Crystal record: BaMgPCl (P4/nmm)

This crystal was built from BaMgAsCl (Cmme; itself made from BaCoS2 by substitution) by replacing As by P.

We optimised the atoms and lattice with plane-wave PBEsol in VASP, keeping the symmetry. We then ran SCAN (VASP) on the result. For comparison we relaxed it with the machine-learned potential MACE-MPA-0.

Computing times, on virtual CPUs of a shared server
Method | k-points | One run
PBEsol (VASP) | 7×7×4 | 2.5 min on 1 CPU
SCAN (VASP) | 7×7×4 | 9.7 min on 1 CPU
MACE-MPA-0 | n/a | under 1 s on 1 CPU
One run is the wall time to compute the 8-atom cell from scratch, at fixed geometry with those k-points, plus any analysis of its bands, orbitals and charges, which differs between methods.

A machine-learned potential finds that this structure, once disturbed, distorts and gains at least 208 meV per atom. The density of states is a broadened average over interpolated bands, and can be 20% or more from the value at the Fermi level itself. The formation energy's elemental references include orthorhombic P.

The crystal is tetragonal (P4/nmm). Its primitive cell in extended XYZ format, in Å:
8
Lattice="3.5255 -3.5255 0 3.5255 3.5255 0 0 0 8.7013" pbc="T T T"
Mg 3.526 -1.763 5.202
Mg 3.526 1.763 3.499
Cl 3.526 -1.763 7.666
Cl 3.526 1.763 1.035
P 5.288 0 4.351
P 1.763 0 4.351
Ba 3.526 -1.763 2.13
Ba 3.526 1.763 6.571

Formation energy (eV/atom): PBEsol gives −1.299, MACE-MPA-0 gives −1.326
Volume per atom (Å³): PBEsol gives 27.04, MACE-MPA-0 gives 26.76
Density of states at E_F (states/eV per atom): PBEsol gives 0.14, SCAN gives 0.07

It has no band gap in PBEsol, and the states at the Fermi level are mainly P p and Ba d. Local-orbital RPBE in the program SIESTA disagrees on the volume per atom, giving 29.04 Å³.

At 0 K, MACE-MPA-0 finds almost no stiffness against one strain.